Relaxed structures: GaAl3N4

A uniaxial stress strained GaAl3N4 along [100]. Positive strain is tensile. Indices refer to the conventional cell of the ordered crystal (Pm). On the hexagonal axes of the simpler crystal in which Al and Ga aren't told apart, [100] is of the type <10-10>. The atoms and the rest of the lattice relaxed, so that the only stress is the imposed one.

GaAl3N4 (Pm), relaxed in PBEsol (VASP):
{"group": "Pm", "cell": {"a": 5.418, "b": 3.13, "c": 10.083, "beta": 90.0}, "sites": [["Al", "1a", 0.3318, 0, 0.7491], ["Al", "1a", 0.3325, 0, 0.2511], ["Al", "1a", 0.6649, 0, 0.4981], ["Al", "1b", 0.1676, 0.5, 0.0012], ["Al", "1b", 0.168, 0.5, 0.4991], ["Al", "1b", 0.8339, 0.5, 0.2525], ["Ga", "1a", 0.6665, 0, 0.0016], ["Ga", "1b", 0.8348, 0.5, 0.7474], ["N", "1a", 0.3264, 0, 0.0625], ["N", "1a", 0.3327, 0, 0.5597], ["N", "1a", 0.6607, 0, 0.8082], ["N", "1a", 0.6655, 0, 0.3096], ["N", "1b", 0.1677, 0.5, 0.3108], ["N", "1b", 0.1733, 0.5, 0.8115], ["N", "1b", 0.8334, 0.5, 0.5535], ["N", "1b", 0.8403, 0.5, 0.0641]]}

GaAl3N4 (Pm), +1.2% uniaxial strain along [100], relaxed in PBEsol (VASP):
{"group": "Pm", "cell": {"a": 5.484, "b": 3.119, "c": 10.059, "beta": 90.0}, "sites": [["Al", "1a", 0.3323, 0, 0.7493], ["Al", "1a", 0.3329, 0, 0.2514], ["Al", "1a", 0.6646, 0, 0.4985], ["Al", "1b", 0.1672, 0.5, 0.0015], ["Al", "1b", 0.1674, 0.5, 0.4993], ["Al", "1b", 0.8343, 0.5, 0.2528], ["Ga", "1a", 0.6659, 0, 0.0019], ["Ga", "1b", 0.8354, 0.5, 0.7478], ["N", "1a", 0.328, 0, 0.0622], ["N", "1a", 0.3341, 0, 0.5594], ["N", "1a", 0.6593, 0, 0.8079], ["N", "1a", 0.6641, 0, 0.3093], ["N", "1b", 0.1662, 0.5, 0.3104], ["N", "1b", 0.1719, 0.5, 0.8112], ["N", "1b", 0.8349, 0.5, 0.5532], ["N", "1b", 0.8417, 0.5, 0.0638]]}

GaAl3N4 (Pm), +2.4% uniaxial strain along [100], relaxed in PBEsol (VASP):
{"group": "Pm", "cell": {"a": 5.549, "b": 3.109, "c": 10.032, "beta": 90.0}, "sites": [["Al", "1a", 0.3328, 0, 0.7496], ["Al", "1a", 0.3332, 0, 0.2518], ["Al", "1a", 0.6642, 0, 0.4988], ["Al", "1b", 0.1668, 0.5, 0.0018], ["Al", "1b", 0.167, 0.5, 0.4996], ["Al", "1b", 0.8346, 0.5, 0.2531], ["Ga", "1a", 0.6654, 0, 0.0023], ["Ga", "1b", 0.8358, 0.5, 0.7482], ["N", "1a", 0.3294, 0, 0.062], ["N", "1a", 0.3353, 0, 0.559], ["N", "1a", 0.658, 0, 0.8076], ["N", "1a", 0.6627, 0, 0.3091], ["N", "1b", 0.1649, 0.5, 0.3101], ["N", "1b", 0.1705, 0.5, 0.8109], ["N", "1b", 0.8362, 0.5, 0.5529], ["N", "1b", 0.843, 0.5, 0.0634]]}

GaAl3N4 (Pm), +3.6% uniaxial strain along [100], relaxed in PBEsol (VASP):
{"group": "Pm", "cell": {"a": 5.614, "b": 3.1, "c": 10.004, "beta": 90.0}, "sites": [["Al", "1a", 0.3332, 0, 0.7498], ["Al", "1a", 0.3336, 0, 0.2521], ["Al", "1a", 0.6639, 0, 0.4991], ["Al", "1b", 0.1665, 0.5, 0.0021], ["Al", "1b", 0.1666, 0.5, 0.4998], ["Al", "1b", 0.8349, 0.5, 0.2534], ["Ga", "1a", 0.665, 0, 0.0027], ["Ga", "1b", 0.8363, 0.5, 0.7486], ["N", "1a", 0.3307, 0, 0.0617], ["N", "1a", 0.3365, 0, 0.5586], ["N", "1a", 0.6568, 0, 0.8072], ["N", "1a", 0.6616, 0, 0.3088], ["N", "1b", 0.1637, 0.5, 0.3098], ["N", "1b", 0.1693, 0.5, 0.8105], ["N", "1b", 0.8374, 0.5, 0.5526], ["N", "1b", 0.8442, 0.5, 0.0631]]}

GaAl3N4 (Pm), +3.6% uniaxial strain along [100], other dimensions held, relaxed in PBEsol (VASP):
{"group": "Pm", "cell": {"a": 5.614, "b": 3.13, "c": 10.083, "beta": 90.0}, "sites": [["Al", "1a", 0.3329, 0, 0.7497], ["Al", "1a", 0.3332, 0, 0.2519], ["Al", "1a", 0.6643, 0, 0.4989], ["Al", "1b", 0.1667, 0.5, 0.0019], ["Al", "1b", 0.1669, 0.5, 0.4996], ["Al", "1b", 0.8346, 0.5, 0.2531], ["Ga", "1a", 0.6654, 0, 0.0024], ["Ga", "1b", 0.8358, 0.5, 0.7484], ["N", "1a", 0.3297, 0, 0.0619], ["N", "1a", 0.3356, 0, 0.5588], ["N", "1a", 0.6576, 0, 0.8075], ["N", "1a", 0.6625, 0, 0.309], ["N", "1b", 0.1645, 0.5, 0.31], ["N", "1b", 0.1703, 0.5, 0.8107], ["N", "1b", 0.8365, 0.5, 0.5529], ["N", "1b", 0.8433, 0.5, 0.0633]]}
